Relaxed structures: Ba2InO3Cl

In Ba2InO3Cl, every In atom was replaced by Al, Sc or Ga. Each began in the structure of Ba2InO3Cl, and the atoms and the lattice relaxed within its symmetry.

Ba2InO3Cl (P4/nmm), relaxed in BEEF-vdW (VASP):
{"group": "P4/nmm", "origin": 2, "cell": {"a": 4.296, "c": 15.311}, "sites": [["Ba", "2c", 0.25, 0.25, 0.6499], ["Ba", "2c", 0.25, 0.25, 0.906], ["Cl", "2c", 0.25, 0.25, 0.4237], ["In", "2c", 0.25, 0.25, 0.2119], ["O", "2c", 0.25, 0.25, 0.0731], ["O", "4f", 0.25, 0.75, 0.2367]]}

Ba2AlO3Cl (P4/nmm), unstable to distortion according to a learned potential, relaxed in PBEsol (our DFT code):
{"group": "P4/nmm", "origin": 2, "cell": {"a": 3.917, "c": 15.303}, "sites": [["Al", "2c", 0.25, 0.25, 0.2026], ["Ba", "2c", 0.25, 0.25, 0.6569], ["Ba", "2c", 0.25, 0.25, 0.9068], ["Cl", "2c", 0.25, 0.25, 0.4258], ["O", "2c", 0.25, 0.25, 0.0852], ["O", "4f", 0.25, 0.75, 0.2252]]}

Ba2AlO3Cl (P4/nmm), unstable to distortion according to a learned potential, relaxed in BEEF-vdW (VASP):
{"group": "P4/nmm", "origin": 2, "cell": {"a": 3.975, "c": 15.991}, "sites": [["Al", "2c", 0.25, 0.25, 0.1973], ["Ba", "2c", 0.25, 0.25, 0.6642], ["Ba", "2c", 0.25, 0.25, 0.9088], ["Cl", "2c", 0.25, 0.25, 0.419], ["O", "2c", 0.25, 0.25, 0.0842], ["O", "4f", 0.25, 0.75, 0.2199]]}

Ba2AlO3Cl (P4/nmm), unstable to distortion according to a learned potential, relaxed in r2SCAN+D3(BJ) (our DFT code):
{"group": "P4/nmm", "origin": 2, "cell": {"a": 3.924, "c": 15.426}, "sites": [["Al", "2c", 0.25, 0.25, 0.2019], ["Ba", "2c", 0.25, 0.25, 0.6568], ["Ba", "2c", 0.25, 0.25, 0.9074], ["Cl", "2c", 0.25, 0.25, 0.4276], ["O", "2c", 0.25, 0.25, 0.086], ["O", "4f", 0.25, 0.75, 0.2245]]}

Ba2ScO3Cl (P4/nmm), relaxed in PBEsol (our DFT code):
{"group": "P4/nmm", "origin": 2, "cell": {"a": 4.166, "c": 14.678}, "sites": [["Ba", "2c", 0.25, 0.25, 0.6499], ["Ba", "2c", 0.25, 0.25, 0.9034], ["Cl", "2c", 0.25, 0.25, 0.4233], ["O", "2c", 0.25, 0.25, 0.0801], ["O", "4f", 0.25, 0.75, 0.2346], ["Sc", "2c", 0.25, 0.25, 0.2137]]}

Ba2ScO3Cl (P4/nmm), relaxed in BEEF-vdW (VASP):
{"group": "P4/nmm", "origin": 2, "cell": {"a": 4.241, "c": 15.152}, "sites": [["Ba", "2c", 0.25, 0.25, 0.653], ["Ba", "2c", 0.25, 0.25, 0.9045], ["Cl", "2c", 0.25, 0.25, 0.4213], ["O", "2c", 0.25, 0.25, 0.0797], ["O", "4f", 0.25, 0.75, 0.2317], ["Sc", "2c", 0.25, 0.25, 0.2107]]}

Ba2ScO3Cl (P4/nmm), relaxed in r2SCAN+D3(BJ) (our DFT code):
{"group": "P4/nmm", "origin": 2, "cell": {"a": 4.186, "c": 14.782}, "sites": [["Ba", "2c", 0.25, 0.25, 0.6496], ["Ba", "2c", 0.25, 0.25, 0.9036], ["Cl", "2c", 0.25, 0.25, 0.4241], ["O", "2c", 0.25, 0.25, 0.0806], ["O", "4f", 0.25, 0.75, 0.2343], ["Sc", "2c", 0.25, 0.25, 0.2135]]}

Ba2GaO3Cl (P4/nmm), relaxed in PBEsol (our DFT code):
{"group": "P4/nmm", "origin": 2, "cell": {"a": 4.002, "c": 15.102}, "sites": [["Ba", "2c", 0.25, 0.25, 0.6533], ["Ba", "2c", 0.25, 0.25, 0.9047], ["Cl", "2c", 0.25, 0.25, 0.4265], ["Ga", "2c", 0.25, 0.25, 0.2045], ["O", "2c", 0.25, 0.25, 0.0805], ["O", "4f", 0.25, 0.75, 0.2286]]}

Ba2GaO3Cl (P4/nmm), relaxed in BEEF-vdW (VASP):
{"group": "P4/nmm", "origin": 2, "cell": {"a": 4.082, "c": 15.653}, "sites": [["Ba", "2c", 0.25, 0.25, 0.658], ["Ba", "2c", 0.25, 0.25, 0.9059], ["Cl", "2c", 0.25, 0.25, 0.422], ["Ga", "2c", 0.25, 0.25, 0.2009], ["O", "2c", 0.25, 0.25, 0.0796], ["O", "4f", 0.25, 0.75, 0.2253]]}

Ba2GaO3Cl (P4/nmm), relaxed in r2SCAN+D3(BJ) (our DFT code):
{"group": "P4/nmm", "origin": 2, "cell": {"a": 4.008, "c": 15.239}, "sites": [["Ba", "2c", 0.25, 0.25, 0.6536], ["Ba", "2c", 0.25, 0.25, 0.9052], ["Cl", "2c", 0.25, 0.25, 0.4276], ["Ga", "2c", 0.25, 0.25, 0.204], ["O", "2c", 0.25, 0.25, 0.0816], ["O", "4f", 0.25, 0.75, 0.2278]]}

Ba2GaO3Cl (P4/nmm), held on the lattice of Ba2InO3Cl, relaxed in r2SCAN (our DFT code):
{"group": "P4/nmm", "origin": 2, "cell": {"a": 4.238, "c": 15.067}, "sites": [["Ba", "2c", 0.25, 0.25, 0.6573], ["Ba", "2c", 0.25, 0.25, 0.9037], ["Cl", "2c", 0.25, 0.25, 0.4185], ["Ga", "2c", 0.25, 0.25, 0.2026], ["O", "2c", 0.25, 0.25, 0.0803], ["O", "4f", 0.25, 0.75, 0.2255]]}

Ba2GaO3Cl (P4/nmm), held on the lattice of Ba2InO3Cl, relaxed in PBEsol (our DFT code):
{"group": "P4/nmm", "origin": 2, "cell": {"a": 4.216, "c": 14.845}, "sites": [["Ba", "2c", 0.25, 0.25, 0.6567], ["Ba", "2c", 0.25, 0.25, 0.9034], ["Cl", "2c", 0.25, 0.25, 0.4173], ["Ga", "2c", 0.25, 0.25, 0.2041], ["O", "2c", 0.25, 0.25, 0.0795], ["O", "4f", 0.25, 0.75, 0.2269]]}

Ba2GaO3Cl (P4/nmm), held on the lattice of Ba2InO3Cl, relaxed in BEEF-vdW (VASP):
{"group": "P4/nmm", "origin": 2, "cell": {"a": 4.296, "c": 15.312}, "sites": [["Ba", "2c", 0.25, 0.25, 0.6592], ["Ba", "2c", 0.25, 0.25, 0.9041], ["Cl", "2c", 0.25, 0.25, 0.4164], ["Ga", "2c", 0.25, 0.25, 0.2007], ["O", "2c", 0.25, 0.25, 0.0784], ["O", "4f", 0.25, 0.75, 0.2244]]}

Ba2GaO3Cl (P4/nmm), held on the lattice of Ba2InO3Cl, relaxed in r2SCAN+D3(BJ) (our DFT code):
{"group": "P4/nmm", "origin": 2, "cell": {"a": 4.224, "c": 14.968}, "sites": [["Ba", "2c", 0.25, 0.25, 0.6555], ["Ba", "2c", 0.25, 0.25, 0.9034], ["Cl", "2c", 0.25, 0.25, 0.4204], ["Ga", "2c", 0.25, 0.25, 0.2037], ["O", "2c", 0.25, 0.25, 0.0807], ["O", "4f", 0.25, 0.75, 0.2267]]}
